Relaxed structures: In3Ga3Al2N8

Biaxial strain was applied to In3Ga3Al2N8 in the (100) plane. Positive strain is tensile. Indices refer to the conventional cell of the ordered crystal (Cm). On the hexagonal axes of the simpler crystal in which Ga and In aren't told apart, (100) is of the type {0001}. The atoms and the rest of the lattice relaxed, so that the only stress is the imposed one.

In3Ga3Al2N8 (Cm), -3% biaxial strain in the (100) plane, relaxed in PBE:
{"group": "Cm", "cell": {"a": 22.814, "b": 3.22, "c": 5.593, "beta": 104.18}, "sites": [["Al", "2a", 0.1255, 0.5, 0.9616], ["Al", "2a", 0.1272, 0, 0.4577], ["Ga", "2a", 0.2478, 0.5, 0.4137], ["Ga", "2a", 0.3701, 0, 0.6996], ["Ga", "2a", 0.3709, 0.5, 0.2082], ["In", "2a", 0.0001, 0, 0.6656], ["In", "2a", 0.246, 0, 0.9128], ["In", "2a", 0.4977, 0, 0.1649], ["N", "2a", 0.0413, 0.5, 0.8786], ["N", "2a", 0.0423, 0, 0.372], ["N", "2a", 0.149, 0, 0.8157], ["N", "2a", 0.1567, 0.5, 0.3227], ["N", "2a", 0.2811, 0, 0.5955], ["N", "2a", 0.2838, 0.5, 0.1381], ["N", "2a", 0.3991, 0, 0.0643], ["N", "2a", 0.4014, 0.5, 0.5692]]}

In3Ga3Al2N8 (Cm), -1.5% biaxial strain in the (100) plane, relaxed in PBE:
{"group": "Cm", "cell": {"a": 22.663, "b": 3.27, "c": 5.679, "beta": 104.5}, "sites": [["Al", "2a", 0.1258, 0.5, 0.9615], ["Al", "2a", 0.1274, 0, 0.4582], ["Ga", "2a", 0.248, 0.5, 0.4136], ["Ga", "2a", 0.3705, 0, 0.6996], ["Ga", "2a", 0.3713, 0.5, 0.209], ["In", "2a", 0.0009, 0, 0.6667], ["In", "2a", 0.2471, 0, 0.9136], ["In", "2a", 0.4984, 0, 0.1656], ["N", "2a", 0.0407, 0.5, 0.8779], ["N", "2a", 0.0416, 0, 0.3716], ["N", "2a", 0.1488, 0, 0.8154], ["N", "2a", 0.1561, 0.5, 0.3222], ["N", "2a", 0.2805, 0, 0.5943], ["N", "2a", 0.2832, 0.5, 0.1379], ["N", "2a", 0.3986, 0, 0.0639], ["N", "2a", 0.4011, 0.5, 0.569]]}

In3Ga3Al2N8 (Cm), +1.5% biaxial strain in the (100) plane, relaxed in PBE:
{"group": "Cm", "cell": {"a": 22.361, "b": 3.369, "c": 5.852, "beta": 105.14}, "sites": [["Al", "2a", 0.3722, 0.5, 0.5408], ["Al", "2a", 0.3736, 0, 0.0386], ["Ga", "2a", 0.128, 0, 0.7892], ["Ga", "2a", 0.1288, 0.5, 0.3005], ["Ga", "2a", 0.2517, 0, 0.5866], ["In", "2a", 0.0001, 0.5, 0.8331], ["In", "2a", 0.2509, 0.5, 0.0846], ["In", "2a", 0.4974, 0.5, 0.3313], ["N", "2a", 0.0994, 0, 0.4315], ["N", "2a", 0.1023, 0.5, 0.9366], ["N", "2a", 0.2181, 0, 0.8629], ["N", "2a", 0.2206, 0.5, 0.4075], ["N", "2a", 0.345, 0, 0.6786], ["N", "2a", 0.3516, 0.5, 0.1852], ["N", "2a", 0.4598, 0.5, 0.6294], ["N", "2a", 0.4605, 0, 0.1236]]}

In3Ga3Al2N8 (Cm), +3% biaxial strain in the (100) plane, relaxed in PBE:
{"group": "Cm", "cell": {"a": 22.206, "b": 3.419, "c": 5.939, "beta": 105.47}, "sites": [["Al", "2a", 0.372, 0.5, 0.5405], ["Al", "2a", 0.3733, 0, 0.0386], ["Ga", "2a", 0.1277, 0, 0.7883], ["Ga", "2a", 0.1285, 0.5, 0.3007], ["Ga", "2a", 0.2515, 0, 0.5868], ["In", "2a", 0.25, 0.5, 0.0836], ["In", "2a", 0.4966, 0.5, 0.3303], ["In", "2a", 0.4994, 0, 0.8324], ["N", "2a", 0.0996, 0, 0.4317], ["N", "2a", 0.1027, 0.5, 0.9368], ["N", "2a", 0.2188, 0, 0.8634], ["N", "2a", 0.2211, 0.5, 0.4082], ["N", "2a", 0.3454, 0, 0.6789], ["N", "2a", 0.3518, 0.5, 0.1855], ["N", "2a", 0.4605, 0.5, 0.6299], ["N", "2a", 0.4611, 0, 0.1243]]}

In3Ga3Al2N8 (Cm), +3% biaxial strain in the (100) plane, other dimensions held, relaxed in PBE:
{"group": "Cm", "cell": {"a": 22.558, "b": 3.419, "c": 5.939, "beta": 105.24}, "sites": [["Al", "2a", 0.3724, 0.5, 0.5408], ["Al", "2a", 0.3738, 0, 0.0393], ["Ga", "2a", 0.128, 0, 0.789], ["Ga", "2a", 0.1289, 0.5, 0.3006], ["Ga", "2a", 0.2516, 0, 0.5871], ["In", "2a", 0.2507, 0.5, 0.084], ["In", "2a", 0.4971, 0.5, 0.3309], ["In", "2a", 0.4996, 0, 0.8327], ["N", "2a", 0.0994, 0, 0.4315], ["N", "2a", 0.1021, 0.5, 0.936], ["N", "2a", 0.2183, 0, 0.8633], ["N", "2a", 0.2207, 0.5, 0.4072], ["N", "2a", 0.3451, 0, 0.6787], ["N", "2a", 0.3516, 0.5, 0.1852], ["N", "2a", 0.46, 0.5, 0.6293], ["N", "2a", 0.4607, 0, 0.1242]]}
